Relaxed structures: SrSiO3

In SrSiO3, every Sr atom was replaced by Ba or Pb. Each began in the structure of SrSiO3, and the atoms and the lattice relaxed within its symmetry.

SrSiO3 (Pm-3m), relaxed in optPBE-vdW (VASP):
{"group": "Pm-3m", "cell": {"a": 3.702}, "sites": [["O", "3c", 0, 0.5, 0.5], ["Si", "1b", 0.5, 0.5, 0.5], ["Sr", "1a", 0, 0, 0]]}

SrSiO3 (Pm-3m), relaxed in LDA (our DFT code):
{"group": "Pm-3m", "cell": {"a": 3.618}, "sites": [["O", "3c", 0, 0.5, 0.5], ["Si", "1b", 0.5, 0.5, 0.5], ["Sr", "1a", 0, 0, 0]]}

SrSiO3 (Pm-3m), relaxed in B3PW91 (VASP):
{"group": "Pm-3m", "cell": {"a": 3.663}, "sites": [["O", "3c", 0, 0.5, 0.5], ["Si", "1b", 0.5, 0.5, 0.5], ["Sr", "1a", 0, 0, 0]]}

BaSiO3 (Pm-3m), unstable to distortion according to a learned potential, relaxed in PBEsol (Quantum ESPRESSO):
{"group": "Pm-3m", "cell": {"a": 3.788}, "sites": [["Ba", "1a", 0, 0, 0], ["O", "3c", 0, 0.5, 0.5], ["Si", "1b", 0.5, 0.5, 0.5]]}

BaSiO3 (Pm-3m), unstable to distortion according to a learned potential, relaxed in optPBE-vdW (VASP):
{"group": "Pm-3m", "cell": {"a": 3.83}, "sites": [["Ba", "1a", 0, 0, 0], ["O", "3c", 0, 0.5, 0.5], ["Si", "1b", 0.5, 0.5, 0.5]]}

BaSiO3 (Pm-3m), unstable to distortion according to a learned potential, relaxed in LDA (our DFT code):
{"group": "Pm-3m", "cell": {"a": 3.743}, "sites": [["Ba", "1a", 0, 0, 0], ["O", "3c", 0, 0.5, 0.5], ["Si", "1b", 0.5, 0.5, 0.5]]}

BaSiO3 (Pm-3m), unstable to distortion according to a learned potential, relaxed in B3PW91 (VASP):
{"group": "Pm-3m", "cell": {"a": 3.787}, "sites": [["Ba", "1a", 0, 0, 0], ["O", "3c", 0, 0.5, 0.5], ["Si", "1b", 0.5, 0.5, 0.5]]}

PbSiO3 (Pm-3m), relaxed in optPBE-vdW (VASP):
{"group": "Pm-3m", "cell": {"a": 3.755}, "sites": [["O", "3c", 0, 0.5, 0.5], ["Pb", "1a", 0, 0, 0], ["Si", "1b", 0.5, 0.5, 0.5]]}

PbSiO3 (Pm-3m), relaxed in LDA (our DFT code):
{"group": "Pm-3m", "cell": {"a": 3.672}, "sites": [["O", "3c", 0, 0.5, 0.5], ["Pb", "1a", 0, 0, 0], ["Si", "1b", 0.5, 0.5, 0.5]]}

PbSiO3 (Pm-3m), relaxed in B3PW91 (VASP):
{"group": "Pm-3m", "cell": {"a": 3.712}, "sites": [["O", "3c", 0, 0.5, 0.5], ["Pb", "1a", 0, 0, 0], ["Si", "1b", 0.5, 0.5, 0.5]]}

BaSiO3 (Pm-3m), held on the lattice of SrSiO3, relaxed in optPBE-vdW (VASP):
{"group": "Pm-3m", "cell": {"a": 3.702}, "sites": [["Ba", "1a", 0, 0, 0], ["O", "3c", 0, 0.5, 0.5], ["Si", "1b", 0.5, 0.5, 0.5]]}

BaSiO3 (Pm-3m), held on the lattice of SrSiO3, relaxed in LDA (our DFT code):
{"group": "Pm-3m", "cell": {"a": 3.618}, "sites": [["Ba", "1a", 0, 0, 0], ["O", "3c", 0, 0.5, 0.5], ["Si", "1b", 0.5, 0.5, 0.5]]}

BaSiO3 (Pm-3m), held on the lattice of SrSiO3, relaxed in B3PW91 (VASP):
{"group": "Pm-3m", "cell": {"a": 3.663}, "sites": [["Ba", "1a", 0, 0, 0], ["O", "3c", 0, 0.5, 0.5], ["Si", "1b", 0.5, 0.5, 0.5]]}
